Magnetic moments of Nd3CoAlS7 (P63)

The starting structure is Materials Project mp-1190730.

Method
VASP relaxed the atoms and the lattice in PBE, with PBE PAW potentials (Al, S, Co, Nd_3), a 520 eV cutoff, Gaussian smearing of 0.05 eV and 3×3×4 k-points along the computed cell's own vectors. The spins are collinear and spin–orbit coupling is left out, so no moment has an orbital part. An atom's moment is the part within a sphere round it, so the atoms' moments needn't add up to the cell's. In a test, such moments on V to Ni lay typically 0.2 to 0.4 μB from measured ordered moments. In a test, a search of spin orders like the one below ended with antiparallel spins for three in four known antiferromagnets, and with parallel ones for seven in eight ferromagnets.

Computing times, on virtual CPUs of a shared Intel Xeon server
Method | k-points | Work | Runs | Total CPU time
PBE (VASP) | 3×3×4 | 1 cell of 24 atoms, relaxed | 3 | 92 min
A total includes any relaxation, mostly from another method's geometry, and further runs for band edges, spin states, other properties or references, whose cells and meshes can differ.

The 4f electrons of Nd are frozen in the core, as in Nd³⁺, so no computed moment includes theirs. By Hund's rules the free ion has 3.27 μB, from spin and orbit together, and a crystal's field can lower that. The PBE formation energy is against the pure elements, each relaxed by the same method. It includes the fitted corrections of Wang et al. (2021) that the Materials Project uses: −0.503 eV for each S. In a test on known compounds, such values lay typically 0.05 eV per atom from measured enthalpies, and over 0.18 in one case of ten. It doesn't show whether the crystal is stable against other compounds.

Results
Net spin moment of the 24-atom cell, without the 4f electrons of Nd: PBE gives 2.00 μB
Formation energy: PBE gives −1.852 eV/atom
Volume: PBE gives 21.68 Å³ per atom

In PBE the state given has parallel spins, and no gap or one of under 0.1 eV. Its spins started with sizes of 4 μB on Co. The crystal was first relaxed from a start with parallel spins, and one other pattern of signs was then tried at that geometry. The first state is the one given. The other had antiparallel spins that cancel, and lay 92 meV per atom of Co above it. An order that wasn't tried may lie lower. The relaxation kept the symmetry of the atoms and their starting spins. Any distortions of under 0.02 Å were then averaged out.

Structure
The crystal is hexagonal (P63). Its 24-atom cell in extended XYZ format, in Å:
24
Lattice="9.8219 0 0 -4.9109 8.506 0 0 0 6.2275" pbc="T T T"
Al 0 5.671 2.187
Al 4.911 2.835 5.301
S 0.157 1.847 1.135
S 3.233 7.719 1.135
S -3.39 7.446 1.135
S 4.754 6.659 4.249
S 1.678 0.787 4.249
S 8.301 1.06 4.249
S -1.67 4.451 3.083
S 1.892 4.834 3.083
S -0.221 7.727 3.083
S 6.581 4.055 6.197
S 3.019 3.672 6.197
S 5.132 0.779 6.197
S 0 5.671 6.181
S 4.911 2.835 3.067
Co 0 0 5.83
Co 0 0 2.717
Nd 0.302 3.183 4.824
Nd 2.003 7.176 4.824
Nd -2.305 6.653 4.824
Nd 4.609 5.323 1.711
Nd 2.908 1.33 1.711
Nd 7.216 1.853 1.711

Spin moments in μB, without the 4f electrons of Nd, in the same order of atoms:
PBE: 0.00 0.00 0.01 0.01 0.01 0.01 0.01 0.01 0.00 0.00 0.00 0.00 0.00 0.00 0.00 0.00 0.85 0.85 0.01 0.01 0.01 0.01 0.01 0.01